Relaxed structures: Al4AsSb3

Hydrostatic pressure was applied to Al4AsSb3. The atoms and the lattice relaxed at each pressure.

Al4AsSb3 (Amm2), relaxed in revTPSS (VASP):
{"group": "Amm2", "cell": {"a": 4.285, "b": 8.572, "c": 12.107}, "sites": [["Al", "2b", 0.5, 0, 0.5], ["Al", "2b", 0.5, 0, 0.9906], ["Al", "4d", 0, 0.2382, 0.7549], ["As", "2a", 0, 0, 0.8759], ["Sb", "2a", 0, 0, 0.3735], ["Sb", "4e", 0.5, 0.2491, 0.1251]]}

Al4AsSb3 (Amm2), at 1 GPa, relaxed in r2SCAN (VASP):
{"group": "Amm2", "cell": {"a": 4.262, "b": 8.527, "c": 12.046}, "sites": [["Al", "2b", 0.5, 0, 0.5001], ["Al", "2b", 0.5, 0, 0.9904], ["Al", "4d", 0, 0.2382, 0.755], ["As", "2a", 0, 0, 0.8757], ["Sb", "2a", 0, 0, 0.3736], ["Sb", "4e", 0.5, 0.249, 0.1251]]}

Al4AsSb3 (Amm2), at 1 GPa, relaxed in PBEsol (VASP):
{"group": "Amm2", "cell": {"a": 4.255, "b": 8.511, "c": 12.016}, "sites": [["Al", "2b", 0.5, 0, 0.5], ["Al", "2b", 0.5, 0, 0.9905], ["Al", "4d", 0, 0.2381, 0.7549], ["As", "2a", 0, 0, 0.8761], ["Sb", "2a", 0, 0, 0.3733], ["Sb", "4e", 0.5, 0.2489, 0.1251]]}

Al4AsSb3 (Amm2), at 1 GPa, relaxed in revTPSS (VASP):
{"group": "Amm2", "cell": {"a": 4.261, "b": 8.525, "c": 12.038}, "sites": [["Al", "2b", 0.5, 0, 0.5], ["Al", "2b", 0.5, 0, 0.9905], ["Al", "4d", 0, 0.238, 0.755], ["As", "2a", 0, 0, 0.8761], ["Sb", "2a", 0, 0, 0.3733], ["Sb", "4e", 0.5, 0.2489, 0.1251]]}

Al4AsSb3 (Amm2), at 2 GPa, relaxed in r2SCAN (VASP):
{"group": "Amm2", "cell": {"a": 4.24, "b": 8.484, "c": 11.985}, "sites": [["Al", "2b", 0.5, 0, 0.5001], ["Al", "2b", 0.5, 0, 0.9903], ["Al", "4d", 0, 0.238, 0.755], ["As", "2a", 0, 0, 0.8759], ["Sb", "2a", 0, 0, 0.3734], ["Sb", "4e", 0.5, 0.2488, 0.1251]]}

Al4AsSb3 (Amm2), at 2 GPa, relaxed in PBEsol (VASP):
{"group": "Amm2", "cell": {"a": 4.232, "b": 8.467, "c": 11.953}, "sites": [["Al", "2b", 0.5, 0, 0.5], ["Al", "2b", 0.5, 0, 0.9904], ["Al", "4d", 0, 0.2378, 0.755], ["As", "2a", 0, 0, 0.8763], ["Sb", "2a", 0, 0, 0.3731], ["Sb", "4e", 0.5, 0.2487, 0.1251]]}

Al4AsSb3 (Amm2), at 2 GPa, relaxed in revTPSS (VASP):
{"group": "Amm2", "cell": {"a": 4.238, "b": 8.481, "c": 11.974}, "sites": [["Al", "2b", 0.5, 0, 0.5], ["Al", "2b", 0.5, 0, 0.9904], ["Al", "4d", 0, 0.2377, 0.755], ["As", "2a", 0, 0, 0.8763], ["Sb", "2a", 0, 0, 0.373], ["Sb", "4e", 0.5, 0.2488, 0.1251]]}

Al4AsSb3 (Amm2), at 3 GPa, relaxed in r2SCAN (VASP):
{"group": "Amm2", "cell": {"a": 4.22, "b": 8.445, "c": 11.928}, "sites": [["Al", "2b", 0.5, 0, 0.5001], ["Al", "2b", 0.5, 0, 0.9902], ["Al", "4d", 0, 0.2378, 0.7551], ["As", "2a", 0, 0, 0.8761], ["Sb", "2a", 0, 0, 0.3733], ["Sb", "4e", 0.5, 0.2487, 0.1251]]}

Al4AsSb3 (Amm2), at 3 GPa, relaxed in PBEsol (VASP):
{"group": "Amm2", "cell": {"a": 4.211, "b": 8.426, "c": 11.893}, "sites": [["Al", "2b", 0.5, 0, 0.4999], ["Al", "2b", 0.5, 0, 0.9903], ["Al", "4d", 0, 0.2376, 0.755], ["As", "2a", 0, 0, 0.8765], ["Sb", "2a", 0, 0, 0.3729], ["Sb", "4e", 0.5, 0.2485, 0.1251]]}

Al4AsSb3 (Amm2), at 3 GPa, relaxed in revTPSS (VASP):
{"group": "Amm2", "cell": {"a": 4.217, "b": 8.44, "c": 11.914}, "sites": [["Al", "2b", 0.5, 0, 0.4999], ["Al", "2b", 0.5, 0, 0.9904], ["Al", "4d", 0, 0.2375, 0.7551], ["As", "2a", 0, 0, 0.8765], ["Sb", "2a", 0, 0, 0.3728], ["Sb", "4e", 0.5, 0.2486, 0.1251]]}
